Relaxed structures: Sc4AlN5

Biaxial strain was applied to Sc4AlN5 in the (0001) plane. Positive strain is tensile. Indices refer to the conventional cell of the ordered crystal (R-3m). On the cubic axes of the simpler crystal in which Al and Sc aren't told apart, (0001) is of the type {111}. The atoms and the rest of the lattice relaxed, so that the only stress is the imposed one.

Sc4AlN5 (R-3m), +1% biaxial strain in the (0001) plane, relaxed in PBE (VASP):
{"group": "R-3m", "cell": {"a": 3.174, "c": 38.169}, "sites": [["Al", "3b", 0, 0, 0.5], ["N", "3a", 0, 0, 0], ["N", "6c", 0, 0, 0.1962], ["N", "6c", 0, 0, 0.4019], ["Sc", "6c", 0, 0, 0.1029], ["Sc", "6c", 0, 0, 0.2991]]}

Sc4AlN5 (R-3m), +2% biaxial strain in the (0001) plane, relaxed in PBE (VASP):
{"group": "R-3m", "cell": {"a": 3.205, "c": 38.018}, "sites": [["Al", "3b", 0, 0, 0.5], ["N", "3a", 0, 0, 0], ["N", "6c", 0, 0, 0.1963], ["N", "6c", 0, 0, 0.4019], ["Sc", "6c", 0, 0, 0.1029], ["Sc", "6c", 0, 0, 0.2991]]}

Sc4AlN5 (R-3m), +3% biaxial strain in the (0001) plane, relaxed in PBE (VASP):
{"group": "R-3m", "cell": {"a": 3.236, "c": 37.866}, "sites": [["Al", "3b", 0, 0, 0.5], ["N", "3a", 0, 0, 0], ["N", "6c", 0, 0, 0.1964], ["N", "6c", 0, 0, 0.4019], ["Sc", "6c", 0, 0, 0.1029], ["Sc", "6c", 0, 0, 0.2991]]}

Sc4AlN5 (R-3m), +3% biaxial strain in the (0001) plane, other dimensions held, relaxed in PBE (VASP):
{"group": "R-3m", "cell": {"a": 3.236, "c": 38.323}, "sites": [["Al", "3b", 0, 0, 0.5], ["N", "3a", 0, 0, 0], ["N", "6c", 0, 0, 0.1964], ["N", "6c", 0, 0, 0.4018], ["Sc", "6c", 0, 0, 0.1028], ["Sc", "6c", 0, 0, 0.2991]]}
